Relaxed structures: Ga4ScAlN6

A uniaxial stress strained Ga4ScAlN6 along [001]. Positive strain is tensile. Indices refer to the conventional cell of the ordered crystal (Cm). The atoms and the rest of the lattice relaxed, so that the only stress is the imposed one.

Ga4ScAlN6 (Cm), relaxed in r2SCAN+D3(BJ)-ATM:
{"group": "Cm", "cell": {"a": 11.754, "b": 3.214, "c": 7.615, "beta": 104.37}, "sites": [["Al", "2a", 0.2764, 0, 0.051], ["Ga", "2a", 0.057, 0.5, 0.105], ["Ga", "2a", 0.1147, 0.5, 0.727], ["Ga", "2a", 0.2233, 0, 0.4469], ["Ga", "2a", 0.3873, 0.5, 0.7815], ["N", "2a", 0.1035, 0, 0.5811], ["N", "2a", 0.1544, 0, 0.1803], ["N", "2a", 0.262, 0.5, 0.9128], ["N", "2a", 0.3157, 0.5, 0.5212], ["N", "2a", 0.4242, 0, 0.2142], ["N", "2a", 0.4845, 0, 0.8457], ["Sc", "2a", 0.447, 0.5, 0.3833]]}

Ga4ScAlN6 (Cm), -1.2% uniaxial strain along [001], relaxed in r2SCAN:
{"group": "Cm", "cell": {"a": 11.82, "b": 3.23, "c": 7.54, "beta": 104.16}, "sites": [["Al", "2a", 0.2764, 0, 0.0514], ["Ga", "2a", 0.057, 0.5, 0.1053], ["Ga", "2a", 0.1152, 0.5, 0.7272], ["Ga", "2a", 0.2237, 0, 0.4471], ["Ga", "2a", 0.3877, 0.5, 0.7818], ["N", "2a", 0.1039, 0, 0.5816], ["N", "2a", 0.1536, 0, 0.1794], ["N", "2a", 0.2622, 0.5, 0.9133], ["N", "2a", 0.3151, 0.5, 0.52], ["N", "2a", 0.4239, 0, 0.2145], ["N", "2a", 0.4841, 0, 0.8446], ["Sc", "2a", 0.4474, 0.5, 0.3839]]}

Ga4ScAlN6 (Cm), -1.2% uniaxial strain along [001], relaxed in PBE:
{"group": "Cm", "cell": {"a": 11.938, "b": 3.26, "c": 7.612, "beta": 104.23}, "sites": [["Al", "2a", 0.2767, 0, 0.0516], ["Ga", "2a", 0.057, 0.5, 0.1058], ["Ga", "2a", 0.1151, 0.5, 0.727], ["Ga", "2a", 0.2235, 0, 0.447], ["Ga", "2a", 0.3877, 0.5, 0.7818], ["N", "2a", 0.103, 0, 0.5802], ["N", "2a", 0.1541, 0, 0.179], ["N", "2a", 0.2623, 0.5, 0.9137], ["N", "2a", 0.3155, 0.5, 0.5195], ["N", "2a", 0.424, 0, 0.2158], ["N", "2a", 0.4842, 0, 0.8448], ["Sc", "2a", 0.4468, 0.5, 0.3837]]}

Ga4ScAlN6 (Cm), -1.2% uniaxial strain along [001], relaxed in r2SCAN+D3(BJ)-ATM:
{"group": "Cm", "cell": {"a": 11.794, "b": 3.223, "c": 7.521, "beta": 104.13}, "sites": [["Al", "2a", 0.2764, 0, 0.0513], ["Ga", "2a", 0.057, 0.5, 0.1053], ["Ga", "2a", 0.1151, 0.5, 0.7272], ["Ga", "2a", 0.2238, 0, 0.447], ["Ga", "2a", 0.3877, 0.5, 0.7819], ["N", "2a", 0.104, 0, 0.5816], ["N", "2a", 0.1535, 0, 0.1794], ["N", "2a", 0.2621, 0.5, 0.9133], ["N", "2a", 0.3151, 0.5, 0.52], ["N", "2a", 0.4238, 0, 0.2144], ["N", "2a", 0.484, 0, 0.8445], ["Sc", "2a", 0.4476, 0.5, 0.3839]]}

Ga4ScAlN6 (Cm), -2.4% uniaxial strain along [001], relaxed in r2SCAN:
{"group": "Cm", "cell": {"a": 11.862, "b": 3.239, "c": 7.449, "beta": 103.96}, "sites": [["Al", "2a", 0.2764, 0, 0.0517], ["Ga", "2a", 0.057, 0.5, 0.1057], ["Ga", "2a", 0.1156, 0.5, 0.7275], ["Ga", "2a", 0.224, 0, 0.4472], ["Ga", "2a", 0.388, 0.5, 0.7822], ["N", "2a", 0.1043, 0, 0.5821], ["N", "2a", 0.1527, 0, 0.1784], ["N", "2a", 0.2624, 0.5, 0.9139], ["N", "2a", 0.3145, 0.5, 0.5188], ["N", "2a", 0.4237, 0, 0.2148], ["N", "2a", 0.4836, 0, 0.8433], ["Sc", "2a", 0.4479, 0.5, 0.3845]]}

Ga4ScAlN6 (Cm), -2.4% uniaxial strain along [001], relaxed in PBE:
{"group": "Cm", "cell": {"a": 11.98, "b": 3.269, "c": 7.52, "beta": 104.04}, "sites": [["Al", "2a", 0.2767, 0, 0.0519], ["Ga", "2a", 0.0571, 0.5, 0.1062], ["Ga", "2a", 0.1155, 0.5, 0.7273], ["Ga", "2a", 0.2239, 0, 0.4471], ["Ga", "2a", 0.388, 0.5, 0.7822], ["N", "2a", 0.1034, 0, 0.5807], ["N", "2a", 0.1533, 0, 0.1779], ["N", "2a", 0.2625, 0.5, 0.9142], ["N", "2a", 0.3149, 0.5, 0.5183], ["N", "2a", 0.4237, 0, 0.2161], ["N", "2a", 0.4837, 0, 0.8436], ["Sc", "2a", 0.4473, 0.5, 0.3844]]}

Ga4ScAlN6 (Cm), -2.4% uniaxial strain along [001], relaxed in r2SCAN+D3(BJ)-ATM:
{"group": "Cm", "cell": {"a": 11.836, "b": 3.233, "c": 7.43, "beta": 103.94}, "sites": [["Al", "2a", 0.2763, 0, 0.0517], ["Ga", "2a", 0.057, 0.5, 0.1057], ["Ga", "2a", 0.1156, 0.5, 0.7275], ["Ga", "2a", 0.2241, 0, 0.4471], ["Ga", "2a", 0.388, 0.5, 0.7822], ["N", "2a", 0.1044, 0, 0.5822], ["N", "2a", 0.1526, 0, 0.1784], ["N", "2a", 0.2623, 0.5, 0.9139], ["N", "2a", 0.3145, 0.5, 0.5187], ["N", "2a", 0.4236, 0, 0.2147], ["N", "2a", 0.4835, 0, 0.8432], ["Sc", "2a", 0.448, 0.5, 0.3846]]}

Ga4ScAlN6 (Cm), -3.6% uniaxial strain along [001], relaxed in r2SCAN:
{"group": "Cm", "cell": {"a": 11.908, "b": 3.249, "c": 7.357, "beta": 103.81}, "sites": [["Al", "2a", 0.2764, 0, 0.052], ["Ga", "2a", 0.057, 0.5, 0.1061], ["Ga", "2a", 0.116, 0.5, 0.7278], ["Ga", "2a", 0.2243, 0, 0.4474], ["Ga", "2a", 0.3882, 0.5, 0.7826], ["N", "2a", 0.1048, 0, 0.5827], ["N", "2a", 0.1519, 0, 0.1771], ["N", "2a", 0.2626, 0.5, 0.9146], ["N", "2a", 0.3138, 0.5, 0.5174], ["N", "2a", 0.4236, 0, 0.2152], ["N", "2a", 0.4831, 0, 0.8417], ["Sc", "2a", 0.4483, 0.5, 0.3853]]}

Ga4ScAlN6 (Cm), -3.6% uniaxial strain along [001], relaxed in PBE:
{"group": "Cm", "cell": {"a": 12.026, "b": 3.278, "c": 7.428, "beta": 103.89}, "sites": [["Al", "2a", 0.2767, 0, 0.0523], ["Ga", "2a", 0.0571, 0.5, 0.1066], ["Ga", "2a", 0.1159, 0.5, 0.7276], ["Ga", "2a", 0.2242, 0, 0.4473], ["Ga", "2a", 0.3883, 0.5, 0.7826], ["N", "2a", 0.1038, 0, 0.5813], ["N", "2a", 0.1524, 0, 0.1767], ["N", "2a", 0.2628, 0.5, 0.9149], ["N", "2a", 0.3142, 0.5, 0.517], ["N", "2a", 0.4237, 0, 0.2165], ["N", "2a", 0.4832, 0, 0.8422], ["Sc", "2a", 0.4477, 0.5, 0.3851]]}

Ga4ScAlN6 (Cm), -3.6% uniaxial strain along [001], relaxed in r2SCAN+D3(BJ)-ATM:
{"group": "Cm", "cell": {"a": 11.882, "b": 3.242, "c": 7.339, "beta": 103.79}, "sites": [["Al", "2a", 0.2764, 0, 0.052], ["Ga", "2a", 0.057, 0.5, 0.1061], ["Ga", "2a", 0.116, 0.5, 0.7278], ["Ga", "2a", 0.2244, 0, 0.4473], ["Ga", "2a", 0.3882, 0.5, 0.7827], ["N", "2a", 0.1049, 0, 0.5828], ["N", "2a", 0.1518, 0, 0.1771], ["N", "2a", 0.2626, 0.5, 0.9147], ["N", "2a", 0.3138, 0.5, 0.5174], ["N", "2a", 0.4235, 0, 0.2151], ["N", "2a", 0.483, 0, 0.8416], ["Sc", "2a", 0.4484, 0.5, 0.3854]]}

Ga4ScAlN6 (Cm), -3.6% uniaxial strain along [001], other dimensions held, relaxed in r2SCAN:
{"group": "Cm", "cell": {"a": 11.755, "b": 3.221, "c": 7.357, "beta": 103.94}, "sites": [["Al", "2a", 0.2762, 0, 0.0516], ["Ga", "2a", 0.0572, 0.5, 0.1059], ["Ga", "2a", 0.1155, 0.5, 0.7274], ["Ga", "2a", 0.2245, 0, 0.4469], ["Ga", "2a", 0.388, 0.5, 0.7826], ["N", "2a", 0.1049, 0, 0.5828], ["N", "2a", 0.1521, 0, 0.1779], ["N", "2a", 0.2623, 0.5, 0.9145], ["N", "2a", 0.3142, 0.5, 0.5183], ["N", "2a", 0.4236, 0, 0.2148], ["N", "2a", 0.4831, 0, 0.8425], ["Sc", "2a", 0.4484, 0.5, 0.3847]]}

Ga4ScAlN6 (Cm), -3.6% uniaxial strain along [001], other dimensions held, relaxed in PBE:
{"group": "Cm", "cell": {"a": 11.872, "b": 3.251, "c": 7.428, "beta": 103.96}, "sites": [["Al", "2a", 0.2765, 0, 0.0518], ["Ga", "2a", 0.0572, 0.5, 0.1063], ["Ga", "2a", 0.1155, 0.5, 0.7272], ["Ga", "2a", 0.2244, 0, 0.4468], ["Ga", "2a", 0.3881, 0.5, 0.7825], ["N", "2a", 0.1039, 0, 0.5815], ["N", "2a", 0.1527, 0, 0.1776], ["N", "2a", 0.2625, 0.5, 0.9148], ["N", "2a", 0.3147, 0.5, 0.5179], ["N", "2a", 0.4236, 0, 0.2161], ["N", "2a", 0.4832, 0, 0.8429], ["Sc", "2a", 0.4478, 0.5, 0.3845]]}

Ga4ScAlN6 (Cm), -3.6% uniaxial strain along [001], other dimensions held, relaxed in r2SCAN+D3(BJ)-ATM:
{"group": "Cm", "cell": {"a": 11.737, "b": 3.216, "c": 7.339, "beta": 103.81}, "sites": [["Al", "2a", 0.2761, 0, 0.0516], ["Ga", "2a", 0.0571, 0.5, 0.1058], ["Ga", "2a", 0.1156, 0.5, 0.7275], ["Ga", "2a", 0.2247, 0, 0.4468], ["Ga", "2a", 0.3881, 0.5, 0.7826], ["N", "2a", 0.1049, 0, 0.5829], ["N", "2a", 0.1519, 0, 0.178], ["N", "2a", 0.2622, 0.5, 0.9146], ["N", "2a", 0.3143, 0.5, 0.5182], ["N", "2a", 0.4233, 0, 0.2147], ["N", "2a", 0.483, 0, 0.8425], ["Sc", "2a", 0.4487, 0.5, 0.3848]]}
